Relaxed structures: Fe2CoPd9

In Fe2CoPd9, one Co atom in 4 was replaced by Ni or Zn. All runs used one cell of 48 atoms, in which the atoms and the lattice relaxed.

Fe2CoPd9 (P4/mmm), spin-polarized, relaxed in r2SCAN+rVV10:
{"group": "P4/mmm", "cell": {"a": 3.832, "c": 11.574}, "sites": [["Co", "1a", 0, 0, 0], ["Fe", "2g", 0, 0, 0.3326], ["Pd", "1c", 0.5, 0.5, 0], ["Pd", "2e", 0, 0.5, 0.5], ["Pd", "2h", 0.5, 0.5, 0.3338], ["Pd", "4i", 0, 0.5, 0.1676]]}

Ni substituting for Co in Fe2CoPd9 (P4/mmm), 1 in 4, spin-polarized, relaxed in r2SCAN (doubtful: the run may have ended in a false, metastable or unconverged electronic or spin state):
{"group": "I4/mmm", "cell": {"a": 7.723, "c": 23.066}, "sites": [["Co", "2b", 0, 0, 0.5], ["Co", "4c", 0, 0.5, 0], ["Fe", "4e", 0, 0, 0.1648], ["Fe", "4e", 0, 0, 0.3332], ["Fe", "8g", 0, 0.5, 0.1649], ["Ni", "2a", 0, 0, 0], ["Pd", "8h", 0.2466, 0.2466, 0], ["Pd", "16m", 0.246, 0.246, 0.3332], ["Pd", "16n", 0, 0.2497, 0.4174], ["Pd", "16n", 0, 0.2501, 0.2487], ["Pd", "16n", 0, 0.2502, 0.0849]]}

Ni substituting for Co in Fe2CoPd9 (P4/mmm), 1 in 4, spin-polarized, relaxed in PBEsol:
{"group": "I4/mmm", "cell": {"a": 7.632, "c": 22.912}, "sites": [["Co", "2b", 0, 0, 0.5], ["Co", "4c", 0, 0.5, 0], ["Fe", "4e", 0, 0, 0.166], ["Fe", "4e", 0, 0, 0.3339], ["Fe", "8g", 0, 0.5, 0.1653], ["Ni", "2a", 0, 0, 0], ["Pd", "8h", 0.2499, 0.2499, 0], ["Pd", "16m", 0.2498, 0.2498, 0.3335], ["Pd", "16n", 0, 0.2496, 0.417], ["Pd", "16n", 0, 0.25, 0.25], ["Pd", "16n", 0, 0.2507, 0.0833]]}

Ni substituting for Co in Fe2CoPd9 (P4/mmm), 1 in 4, spin-polarized, relaxed in r2SCAN+rVV10 (doubtful: the run may have ended in a false, metastable or unconverged electronic or spin state):
{"group": "I4/mmm", "cell": {"a": 7.688, "c": 22.967}, "sites": [["Co", "2b", 0, 0, 0.5], ["Co", "4c", 0, 0.5, 0], ["Fe", "4e", 0, 0, 0.1648], ["Fe", "4e", 0, 0, 0.3332], ["Fe", "8g", 0, 0.5, 0.165], ["Ni", "2a", 0, 0, 0], ["Pd", "8h", 0.247, 0.247, 0], ["Pd", "16m", 0.2464, 0.2464, 0.3332], ["Pd", "16n", 0, 0.2497, 0.4174], ["Pd", "16n", 0, 0.2501, 0.2489], ["Pd", "16n", 0, 0.2502, 0.0847]]}

Zn substituting for Co in Fe2CoPd9 (P4/mmm), 1 in 4, spin-polarized, relaxed in r2SCAN (doubtful: the run may have ended in a false, metastable or unconverged electronic or spin state):
{"group": "I4/mmm", "cell": {"a": 7.733, "c": 23.046}, "sites": [["Co", "2b", 0, 0, 0.5], ["Co", "4c", 0, 0.5, 0], ["Fe", "4e", 0, 0, 0.1656], ["Fe", "4e", 0, 0, 0.3349], ["Fe", "8g", 0, 0.5, 0.1654], ["Pd", "8h", 0.2493, 0.2493, 0], ["Pd", "16m", 0.2486, 0.2486, 0.333], ["Pd", "16n", 0, 0.2499, 0.4166], ["Pd", "16n", 0, 0.25, 0.2496], ["Pd", "16n", 0, 0.2506, 0.0846], ["Zn", "2a", 0, 0, 0]]}

Zn substituting for Co in Fe2CoPd9 (P4/mmm), 1 in 4, spin-polarized, relaxed in PBEsol:
{"group": "I4/mmm", "cell": {"a": 7.641, "c": 22.93}, "sites": [["Co", "2b", 0, 0, 0.5], ["Co", "4c", 0, 0.5, 0], ["Fe", "4e", 0, 0, 0.166], ["Fe", "4e", 0, 0, 0.3342], ["Fe", "8g", 0, 0.5, 0.1657], ["Pd", "8h", 0.2477, 0.2477, 0.5], ["Pd", "16m", 0.2498, 0.2498, 0.1668], ["Pd", "16n", 0, 0.2495, 0.4165], ["Pd", "16n", 0, 0.2501, 0.25], ["Pd", "16n", 0, 0.2521, 0.0835], ["Zn", "2a", 0, 0, 0]]}

Zn substituting for Co in Fe2CoPd9 (P4/mmm), 1 in 4, spin-polarized, relaxed in r2SCAN+rVV10 (doubtful: the run may have ended in a false, metastable or unconverged electronic or spin state):
{"group": "I4/mmm", "cell": {"a": 7.699, "c": 22.946}, "sites": [["Co", "2b", 0, 0, 0.5], ["Co", "4c", 0, 0.5, 0], ["Fe", "4e", 0, 0, 0.1656], ["Fe", "4e", 0, 0, 0.3349], ["Fe", "8g", 0, 0.5, 0.1654], ["Pd", "8h", 0.2495, 0.2495, 0], ["Pd", "16m", 0.2487, 0.2487, 0.3331], ["Pd", "16n", 0, 0.2499, 0.4166], ["Pd", "16n", 0, 0.25, 0.2496], ["Pd", "16n", 0, 0.2506, 0.0845], ["Zn", "2a", 0, 0, 0]]}
